Computed properties of Fe4Co6MnNi5 (Fmmm)

This crystal was derived from Fe2Co3Ni3 (Pmmm; itself made from Ni3Fe by substitution) by replacing 16.7% of the Ni by Mn in an ordered pattern.

We optimised the atoms and lattice with plane-wave PBE in VASP, keeping the symmetry. For comparison we relaxed it with the machine-learned potential PET-OMat-S.

Computing times, on virtual CPUs of a shared Intel Xeon (Granite Rapids) server
Method | k-points | One run
PBE (VASP) | 6×6×6 | 4 min on 16 CPUs
PET-OMat-S | n/a | under 1 s on 1 CPU
One run is the wall time to compute the 16-atom cell from scratch, at fixed geometry with those k-points, plus any analysis of its bands, orbitals and charges, which differs between methods.

The density of states is a broadened average over interpolated bands, and can be 20% or more from the value at the Fermi level itself. The formation energy's elemental references include antiferromagnetic fcc Mn. The spins were started parallel, and another order may lie lower.

The crystal is orthorhombic (Fmmm). Its primitive cell in extended XYZ format, in Å:
16
Lattice="-3.4279 3.5889 0 3.4279 3.5889 0 0 -3.5889 -7.291" pbc="T T T"
Fe 0 3.652 -1.841
Fe 0 -0.063 -1.841
Fe 0 3.526 -5.45
Fe 0 0.063 -5.45
Co -1.675 1.794 -1.841
Co 1.675 1.794 -1.841
Co -1.714 3.589 0
Co 1.714 3.589 0
Co -1.753 1.794 -5.45
Co 1.753 1.794 -5.45
Mn 0 1.794 0
Ni 0 5.383 0
Ni -1.714 0 -3.645
Ni 1.714 0 -3.645
Ni 0 5.383 -3.638
Ni 0 1.794 -3.653

Property | PBE | PET-OMat-S
Formation energy (eV/atom) | −0.008 | −0.014
Spin moment per atom (μB) | 1.63 | n/a
Volume per atom (Å³) | 11.21 | 11.10
Bulk modulus (GPa) | n/a | 150
Density of states within 0.4 eV of E_F (states/eV per atom) | 1.01 | n/a

It has no band gap in PBE, and the states at the Fermi level are mainly Co d and Ni d. The force field MEAM disagrees on the bulk modulus, giving 200 GPa. r2SCAN in our DFT code has no result, as it relaxes the crystal to another structure.

At 0 K, PET-OMat-S finds no imaginary vibration in a supercell of 64 atoms.